Relaxed structures: TaS2

In TaS2, one Ta atom in 8 (site 1 of 2) was replaced by Mg or Mn. All runs used one cell of 24 atoms, in which the atoms and the lattice relaxed.

Mg substituting for Ta (site 1 of 2) in TaS2 (R3m), 1 in 8, relaxed in r2SCAN+rVV10:
{"group": "R3m", "cell": {"a": 6.776, "c": 35.877}, "sites": [["Mg", "3a", 0, 0, 0], ["S", "3a", 0, 0, 0.2912], ["S", "3a", 0, 0, 0.4566], ["S", "3a", 0, 0, 0.5448], ["S", "3a", 0, 0, 0.7084], ["S", "9b", 0.0082, 0.5041, 0.2922], ["S", "9b", 0.1677, 0.3354, 0.7918], ["S", "9b", 0.1682, 0.3364, 0.8763], ["S", "9b", 0.1711, 0.3422, 0.0409], ["Ta", "3a", 0, 0, 0.8343], ["Ta", "9b", 0.0001, 0.5, 0.9998], ["Ta", "9b", 0.1728, 0.3456, 0.1674]]}

Mg substituting for Ta (site 1 of 2) in TaS2 (R3m), 1 in 8, relaxed in rVV10:
{"group": "R3m", "cell": {"a": 6.856, "c": 35.769}, "sites": [["Mg", "3a", 0, 0, 0.0001], ["S", "3a", 0, 0, 0.2905], ["S", "3a", 0, 0, 0.4563], ["S", "3a", 0, 0, 0.5451], ["S", "3a", 0, 0, 0.7091], ["S", "9b", 0.0076, 0.5038, 0.2917], ["S", "9b", 0.1673, 0.3346, 0.791], ["S", "9b", 0.1678, 0.3357, 0.8772], ["S", "9b", 0.1709, 0.3417, 0.0414], ["Ta", "3a", 0, 0, 0.8343], ["Ta", "9b", 0.0001, 0.5, 0.9998], ["Ta", "9b", 0.1711, 0.3422, 0.1674]]}

Mn substituting for Ta (site 1 of 2) in TaS2 (R3m), 1 in 8, spin-polarized, relaxed in r2SCAN+rVV10 (doubtful):
{"group": "R3m", "cell": {"a": 6.731, "c": 35.863}, "sites": [["Mn", "3a", 0, 0, 0], ["S", "3a", 0, 0, 0.2913], ["S", "3a", 0, 0, 0.4564], ["S", "3a", 0, 0, 0.5423], ["S", "3a", 0, 0, 0.709], ["S", "9b", 0.0003, 0.5001, 0.4564], ["S", "9b", 0.0014, 0.5007, 0.7076], ["S", "9b", 0.1669, 0.3338, 0.8755], ["S", "9b", 0.1672, 0.3344, 0.6258], ["Ta", "3a", 0, 0, 0.1657], ["Ta", "9b", 0.1667, 0.3334, 0.3335], ["Ta", "9b", 0.1667, 0.3335, 0.4993]]}

Mn substituting for Ta (site 1 of 2) in TaS2 (R3m), 1 in 8, spin-polarized, relaxed in rVV10:
{"group": "R3m", "cell": {"a": 6.75, "c": 35.798}, "sites": [["Mn", "3a", 0, 0, 0], ["S", "3a", 0, 0, 0.2901], ["S", "3a", 0, 0, 0.4553], ["S", "3a", 0, 0, 0.5436], ["S", "3a", 0, 0, 0.7099], ["S", "9b", 0.0001, 0.5, 0.5431], ["S", "9b", 0.0008, 0.5004, 0.4556], ["S", "9b", 0.012, 0.506, 0.708], ["S", "9b", 0.1728, 0.3456, 0.6252], ["Ta", "3a", 0, 0, 0.1658], ["Ta", "9b", 0.0018, 0.5009, 0.166], ["Ta", "9b", 0.1667, 0.3334, 0.3333]]}
